SnZn3 (Pm-3m)

SnZn3 was built from MnNi3 (Pm-3m) by replacing Mn by Sn, then replacing Ni by Zn.

Structure relaxed by PBEsol in the program VASP. Relaxed separately: the hybrid HSE06 (VASP), the machine-learned potential SevenNet-0 and r2SCAN (GPAW).

Computing times, on virtual CPUs of a shared Intel Xeon server
Method | k-points | One run
PBEsol (VASP) | 10×10×10 | not given
r2SCAN (GPAW) | 10×10×10 | 3.4 min on 4 CPUs
OFR2 (VASP) | 10×10×10 | not given
HSE06 (VASP) | 8×8×8 | not given
RPA@PBEsol (VASP) | n/a | not given
SevenNet-0 | n/a | under 1 s on 1 CPU
One run is the wall time to compute the 4-atom cell from scratch, at fixed geometry with those k-points, plus any analysis of its bands, orbitals and charges, which differs between methods. HSE06 (VASP) takes its exact exchange from every second k-point along each axis. The RPA's time for a cell covers about twenty starts of its program, on the primitive cell and several k-meshes, which count as one run.

A machine-learned potential finds that this structure, once disturbed, distorts and gains at least 67 meV per atom. HSE06 tends to make a metal's bands too wide and its moments too large, so a GGA is often nearer to measurement. The density of states is a broadened average over interpolated bands, and can be 20% or more from the value at the Fermi level itself.

data_SnZn3
_symmetry_space_group_name_H-M 'Pm-3m'
_symmetry_Int_Tables_number 221
_cell_length_a 4.115
_cell_length_b 4.115
_cell_length_c 4.115
_cell_angle_alpha 90
_cell_angle_beta 90
_cell_angle_gamma 90
loop_
_atom_site_label
_atom_site_fract_x
_atom_site_fract_y
_atom_site_fract_z
Sn1 0 0 0
Zn1 0 0.5 0.5

Formation energy (eV/atom): PBEsol gives 0.129, HSE06 gives 0.142, SevenNet-0 gives 0.110, r2SCAN gives 0.198
Volume per atom (Å³): PBEsol gives 17.42, HSE06 gives 18.24, SevenNet-0 gives 18.65, r2SCAN gives 17.64
Bulk modulus (GPa): PBEsol gives 68
Density of states at E_F (states/eV per atom): PBEsol gives 0.37, HSE06 gives 0.34, r2SCAN gives 0.34
Shear modulus (GPa): PBEsol gives 8
Highest phonon at Γ (cm⁻¹): PBEsol gives 155, SevenNet-0 gives 108, r2SCAN gives 152

It has no band gap in PBEsol. It has none in HSE06 either. Local-orbital LDA in the program SIESTA disagrees on the bulk modulus, giving 94 GPa.

At 0 K, PBEsol finds no imaginary vibration at the zone centre, though r2SCAN finds almost no stiffness against one strain. In PBEsol it is unstable against its elements. The RPA's numerical error is about 5 meV per atom in a crystal with a clear gap and 15 in one without (40 in a magnetic metal), or at times three times that, so it doesn't resolve smaller differences. In RPA@PBEsol (VASP), at the PBEsol geometry and so with some strain energy, this crystal's formation energy from the elements is 0.111 eV/atom.